Relaxed structures: Mg2AuIn

In Mg2AuIn, one In atom in 8 was replaced by Ge or Pb. All runs used one cell of 32 atoms, in which the atoms and the lattice relaxed.

Ge substituting for In in Mg2AuIn (P4/mmm), 1 in 8, relaxed in r2SCAN (doubtful: the k-mesh, or the interpolation on it, may be too coarse):
{"group": "I4/mmm", "cell": {"a": 9.468, "c": 14.088}, "sites": [["Au", "4d", 0, 0.5, 0.25], ["Au", "4e", 0, 0, 0.2608], ["Au", "8f", 0.25, 0.25, 0.25], ["Ge", "2a", 0, 0, 0], ["In", "2b", 0, 0, 0.5], ["In", "4c", 0, 0.5, 0], ["In", "8h", 0.2491, 0.2491, 0.5], ["Mg", "16n", 0, 0.2423, 0.1393], ["Mg", "16n", 0, 0.2541, 0.359]]}

Ge substituting for In in Mg2AuIn (P4/mmm), 1 in 8, relaxed in PBEsol (doubtful: the k-mesh, or the interpolation on it, may be too coarse):
{"group": "I4/mmm", "cell": {"a": 9.441, "c": 14.031}, "sites": [["Au", "4d", 0, 0.5, 0.25], ["Au", "4e", 0, 0, 0.2595], ["Au", "8f", 0.25, 0.25, 0.25], ["Ge", "2a", 0, 0, 0], ["In", "2b", 0, 0, 0.5], ["In", "4c", 0, 0.5, 0], ["In", "8h", 0.2498, 0.2498, 0.5], ["Mg", "16n", 0, 0.2429, 0.1395], ["Mg", "16n", 0, 0.2538, 0.3593]]}

Ge substituting for In in Mg2AuIn (P4/mmm), 1 in 8, relaxed in r2SCAN+SOC (doubtful: the k-mesh, or the interpolation on it, may be too coarse):
{"group": "I4/mmm", "cell": {"a": 9.464, "c": 14.025}, "sites": [["Au", "4d", 0, 0.5, 0.25], ["Au", "4e", 0, 0, 0.2615], ["Au", "8f", 0.25, 0.25, 0.25], ["Ge", "2a", 0, 0, 0], ["In", "2b", 0, 0, 0.5], ["In", "4c", 0, 0.5, 0], ["In", "8h", 0.2492, 0.2492, 0.5], ["Mg", "16n", 0, 0.2421, 0.1397], ["Mg", "16n", 0, 0.2543, 0.3589]]}

Pb substituting for In in Mg2AuIn (P4/mmm), 1 in 8, relaxed in r2SCAN (doubtful: the k-mesh, or the interpolation on it, may be too coarse):
{"group": "I4/mmm", "cell": {"a": 9.41, "c": 14.604}, "sites": [["Au", "4d", 0, 0.5, 0.25], ["Au", "4e", 0, 0, 0.252], ["Au", "8f", 0.25, 0.25, 0.25], ["In", "2b", 0, 0, 0.5], ["In", "4c", 0, 0.5, 0], ["In", "8h", 0.2457, 0.2457, 0.5], ["Mg", "16n", 0, 0.2503, 0.3567], ["Mg", "16n", 0, 0.2512, 0.1437], ["Pb", "2a", 0, 0, 0]]}

Pb substituting for In in Mg2AuIn (P4/mmm), 1 in 8, relaxed in PBEsol (doubtful: the k-mesh, or the interpolation on it, may be too coarse):
{"group": "I4/mmm", "cell": {"a": 9.387, "c": 14.521}, "sites": [["Au", "4d", 0, 0.5, 0.25], ["Au", "4e", 0, 0, 0.2514], ["Au", "8f", 0.25, 0.25, 0.25], ["In", "2b", 0, 0, 0.5], ["In", "4c", 0, 0.5, 0], ["In", "8h", 0.2462, 0.2462, 0.5], ["Mg", "16n", 0, 0.2501, 0.357], ["Mg", "16n", 0, 0.2515, 0.1435], ["Pb", "2a", 0, 0, 0]]}

Pb substituting for In in Mg2AuIn (P4/mmm), 1 in 8, relaxed in r2SCAN+SOC (doubtful: the k-mesh, or the interpolation on it, may be too coarse):
{"group": "I4/mmm", "cell": {"a": 9.388, "c": 14.605}, "sites": [["Au", "4d", 0, 0.5, 0.25], ["Au", "4e", 0, 0, 0.2522], ["Au", "8f", 0.25, 0.25, 0.25], ["In", "2b", 0, 0, 0.5], ["In", "4c", 0, 0.5, 0], ["In", "8h", 0.2453, 0.2453, 0.5], ["Mg", "16n", 0, 0.2505, 0.3563], ["Mg", "16n", 0, 0.2509, 0.1439], ["Pb", "2a", 0, 0, 0]]}
